Relaxed structures: MnFeAl2

Films of MnFeAl2 with (110) faces were cut to different thicknesses. Each has the bulk's composition, and bare surfaces. The in-plane lattice was held at the bulk's, and all atoms relaxed.

The (110) surface of MnFeAl2 (P4/mmm), 4.0 Å film, spin-polarized, relaxed in PBEsol (GPAW):
8
Lattice="5.9305 0 0 0 4.0445 0 0 0 15.0222" pbc="T T F"
Al 1.45 2.022 6.187
Al 4.48 2.022 6.187
Mn 2.965 0 6.643
Fe 0 0 6.732
Fe 0 2.022 8.29
Mn 2.965 2.022 8.379
Al 1.45 0 8.835
Al 4.48 0 8.835

The (110) surface of MnFeAl2 (P4/mmm), 6.1 Å film, spin-polarized, relaxed in PBEsol (GPAW):
12
Lattice="5.9305 0 0 0 4.0445 0 0 0 17.0444" pbc="T T F"
Al 1.403 2.022 6.35
Al 4.527 2.022 6.35
Fe 0 0 6.534
Mn 2.965 0 6.543
Al 1.399 0 8.522
Al 4.532 0 8.522
Fe 0 2.022 8.522
Mn 2.965 2.022 8.522
Fe 0 0 10.51
Mn 2.965 0 10.502
Al 1.403 2.022 10.694
Al 4.527 2.022 10.694

The (110) surface of MnFeAl2 (P4/mmm), 8.1 Å film, spin-polarized, relaxed in PBEsol (GPAW):
16
Lattice="5.9305 0 0 0 4.0445 0 0 0 19.0667" pbc="T T F"
Al 1.397 2.022 6.291
Al 4.533 2.022 6.291
Fe 0 0 6.634
Mn 2.965 0 6.574
Fe 0 2.022 8.404
Mn 2.965 2.022 8.375
Al 1.438 0 8.63
Al 4.493 0 8.63
Al 1.438 2.022 10.437
Al 4.493 2.022 10.437
Fe 0 0 10.663
Mn 2.965 0 10.692
Fe 0 2.022 12.432
Mn 2.965 2.022 12.492
Al 1.397 0 12.776
Al 4.533 0 12.776
